Crystal record: CdMg2S2O (Cm)

CdMg2S2O was modelled from CdZn2O3 (P3m1; itself made from ZnO by substitution) by replacing Zn by Mg, then replacing 66.7% of the O by S in an ordered pattern.

The geometry is from r2SCAN (500 eV cutoff) under symmetry constraints. Single-point runs followed with the hybrid HSE06. Values from PBEsol follow a separate relaxation.

Computing times, on virtual CPUs of a shared AMD EPYC server
Method | k-points | One run
r2SCAN | 7×7×7 | 3.6 min on 1 CPU
PBEsol | 7×7×7 | 2.4 min on 1 CPU
r2SCAN+D3(BJ) | 7×7×7 | 79 s on 2 CPUs
DSH | 4×4×4 | 2 min on 2 CPUs
HSE06 | 5×5×5 | 78 s on 4 CPUs
One run is the wall time to compute the 12-atom cell from scratch, at fixed geometry with those k-points, plus any analysis of its bands, orbitals and charges, which differs between methods. One run of DSH leaves out the run for its permittivity. Semilocal runs correct the energies, forces and stresses of HSE06 for a coarse k-mesh, and a single run's time leaves them out.

The formation energy's elemental references include the S8 molecule. The HSE06 k-mesh is coarse, which can put its gap about 0.05 eV off.

The crystal is monoclinic (Cm). Its primitive cell in fractional coordinates:
a, b, c = 3.766, 6.577, 10.133 Å; α, β, γ = 109.2°, 100.71°, 90°
S 0.0314 0.6858 0.0628
S 0.7163 0.0726 0.4326
S 0.2167 0.5367 0.4333
S 0.8791 0.8912 0.7581
O 0.5281 0.1962 0.0562
O 0.3796 0.3761 0.7591
Mg 0.0069 0.0392 0.0138
Mg 0.4862 0.4388 0.9723
Mg 0.8451 0.2209 0.6902
Mg 0.3485 0.6392 0.697
Cd 0.166 0.828 0.3321
Cd 0.6461 0.3253 0.2923

At 0 K, r2SCAN finds no imaginary vibration at the zone centre. Its r2SCAN energy of mixing from CdMg2O3 and CdMg2S3 in the P3m1 structure is +70 meV/atom.

Property | r2SCAN | HSE06 | PBEsol
Band gap (eV) | 1.23 | 1.73 | 0.70
Formation energy (eV/atom) | −1.597 | n/a | −1.410
Volume per atom (Å³) | 19.36 | n/a | 19.15
Bulk modulus (GPa) | n/a | n/a | 68

In r2SCAN the gap is direct in this ordered cell; the valence edge is mainly S p. The hybrid DSH in a DFT program disagrees on the band gap, giving 2.46 eV.